Relaxed structures: FeCoAl2

Hydrostatic pressure was applied to FeCoAl2. The atoms and the lattice relaxed at each pressure.

FeCoAl2 (Fm-3m), relaxed in r2SCAN (VASP):
{"group": "Fm-3m", "cell": {"a": 5.661}, "sites": [["Al", "8c", 0.25, 0.25, 0.25], ["Co", "4b", 0, 0, 0.5], ["Fe", "4a", 0, 0, 0]]}

FeCoAl2 (Fm-3m), relaxed in LDA (GPAW):
{"group": "Fm-3m", "cell": {"a": 5.612}, "sites": [["Al", "8c", 0.25, 0.25, 0.25], ["Co", "4b", 0, 0, 0.5], ["Fe", "4a", 0, 0, 0]]}

FeCoAl2 (Fm-3m), relaxed in BEEF-vdW (VASP):
{"group": "Fm-3m", "cell": {"a": 5.724}, "sites": [["Al", "8c", 0.25, 0.25, 0.25], ["Co", "4b", 0, 0, 0.5], ["Fe", "4a", 0, 0, 0]]}

FeCoAl2 (Fm-3m), relaxed in MS2 (GPAW):
{"group": "Fm-3m", "cell": {"a": 5.679}, "sites": [["Al", "8c", 0.25, 0.25, 0.25], ["Co", "4b", 0, 0, 0.5], ["Fe", "4a", 0, 0, 0]]}

FeCoAl2 (Fm-3m), relaxed in HSE06 (VASP):
{"group": "Fm-3m", "cell": {"a": 5.641}, "sites": [["Al", "8c", 0.25, 0.25, 0.25], ["Co", "4b", 0, 0, 0.5], ["Fe", "4a", 0, 0, 0]]}

FeCoAl2 (Fm-3m), at 5 GPa, relaxed in r2SCAN (VASP):
{"group": "Fm-3m", "cell": {"a": 5.616}, "sites": [["Al", "8c", 0.25, 0.25, 0.25], ["Co", "4b", 0, 0, 0.5], ["Fe", "4a", 0, 0, 0]]}

FeCoAl2 (Fm-3m), at 5 GPa, relaxed in PBEsol (VASP):
{"group": "Fm-3m", "cell": {"a": 5.615}, "sites": [["Al", "8c", 0.25, 0.25, 0.25], ["Co", "4b", 0, 0, 0.5], ["Fe", "4a", 0, 0, 0]]}

FeCoAl2 (Fm-3m), at 5 GPa, relaxed in LDA (GPAW):
{"group": "Fm-3m", "cell": {"a": 5.57}, "sites": [["Al", "8c", 0.25, 0.25, 0.25], ["Co", "4b", 0, 0, 0.5], ["Fe", "4a", 0, 0, 0]]}

FeCoAl2 (Fm-3m), at 5 GPa, relaxed in BEEF-vdW (VASP):
{"group": "Fm-3m", "cell": {"a": 5.674}, "sites": [["Al", "8c", 0.25, 0.25, 0.25], ["Co", "4b", 0, 0, 0.5], ["Fe", "4a", 0, 0, 0]]}

FeCoAl2 (Fm-3m), at 5 GPa, relaxed in MS2 (GPAW):
{"group": "Fm-3m", "cell": {"a": 5.634}, "sites": [["Al", "8c", 0.25, 0.25, 0.25], ["Co", "4b", 0, 0, 0.5], ["Fe", "4a", 0, 0, 0]]}

FeCoAl2 (Fm-3m), at 5 GPa, relaxed in HSE06 (VASP):
{"group": "Fm-3m", "cell": {"a": 5.596}, "sites": [["Al", "8c", 0.25, 0.25, 0.25], ["Co", "4b", 0, 0, 0.5], ["Fe", "4a", 0, 0, 0]]}

FeCoAl2 (Fm-3m), at 10 GPa, relaxed in r2SCAN (VASP):
{"group": "Fm-3m", "cell": {"a": 5.576}, "sites": [["Al", "8c", 0.25, 0.25, 0.25], ["Co", "4b", 0, 0, 0.5], ["Fe", "4a", 0, 0, 0]]}

FeCoAl2 (Fm-3m), at 10 GPa, relaxed in PBEsol (VASP):
{"group": "Fm-3m", "cell": {"a": 5.573}, "sites": [["Al", "8c", 0.25, 0.25, 0.25], ["Co", "4b", 0, 0, 0.5], ["Fe", "4a", 0, 0, 0]]}

FeCoAl2 (Fm-3m), at 10 GPa, relaxed in LDA (GPAW):
{"group": "Fm-3m", "cell": {"a": 5.532}, "sites": [["Al", "8c", 0.25, 0.25, 0.25], ["Co", "4b", 0, 0, 0.5], ["Fe", "4a", 0, 0, 0]]}

FeCoAl2 (Fm-3m), at 10 GPa, relaxed in BEEF-vdW (VASP):
{"group": "Fm-3m", "cell": {"a": 5.629}, "sites": [["Al", "8c", 0.25, 0.25, 0.25], ["Co", "4b", 0, 0, 0.5], ["Fe", "4a", 0, 0, 0]]}

FeCoAl2 (Fm-3m), at 10 GPa, relaxed in MS2 (GPAW):
{"group": "Fm-3m", "cell": {"a": 5.593}, "sites": [["Al", "8c", 0.25, 0.25, 0.25], ["Co", "4b", 0, 0, 0.5], ["Fe", "4a", 0, 0, 0]]}

FeCoAl2 (Fm-3m), at 10 GPa, relaxed in HSE06 (VASP):
{"group": "Fm-3m", "cell": {"a": 5.556}, "sites": [["Al", "8c", 0.25, 0.25, 0.25], ["Co", "4b", 0, 0, 0.5], ["Fe", "4a", 0, 0, 0]]}

FeCoAl2 (Fm-3m), at 15 GPa, relaxed in r2SCAN (VASP):
{"group": "Fm-3m", "cell": {"a": 5.538}, "sites": [["Al", "8c", 0.25, 0.25, 0.25], ["Co", "4b", 0, 0, 0.5], ["Fe", "4a", 0, 0, 0]]}

FeCoAl2 (Fm-3m), at 15 GPa, relaxed in PBEsol (VASP):
{"group": "Fm-3m", "cell": {"a": 5.536}, "sites": [["Al", "8c", 0.25, 0.25, 0.25], ["Co", "4b", 0, 0, 0.5], ["Fe", "4a", 0, 0, 0]]}

FeCoAl2 (Fm-3m), at 15 GPa, relaxed in LDA (GPAW):
{"group": "Fm-3m", "cell": {"a": 5.496}, "sites": [["Al", "8c", 0.25, 0.25, 0.25], ["Co", "4b", 0, 0, 0.5], ["Fe", "4a", 0, 0, 0]]}

FeCoAl2 (Fm-3m), at 15 GPa, relaxed in BEEF-vdW (VASP):
{"group": "Fm-3m", "cell": {"a": 5.588}, "sites": [["Al", "8c", 0.25, 0.25, 0.25], ["Co", "4b", 0, 0, 0.5], ["Fe", "4a", 0, 0, 0]]}

FeCoAl2 (Fm-3m), at 15 GPa, relaxed in MS2 (GPAW):
{"group": "Fm-3m", "cell": {"a": 5.555}, "sites": [["Al", "8c", 0.25, 0.25, 0.25], ["Co", "4b", 0, 0, 0.5], ["Fe", "4a", 0, 0, 0]]}

FeCoAl2 (Fm-3m), at 15 GPa, relaxed in HSE06 (VASP):
{"group": "Fm-3m", "cell": {"a": 5.52}, "sites": [["Al", "8c", 0.25, 0.25, 0.25], ["Co", "4b", 0, 0, 0.5], ["Fe", "4a", 0, 0, 0]]}
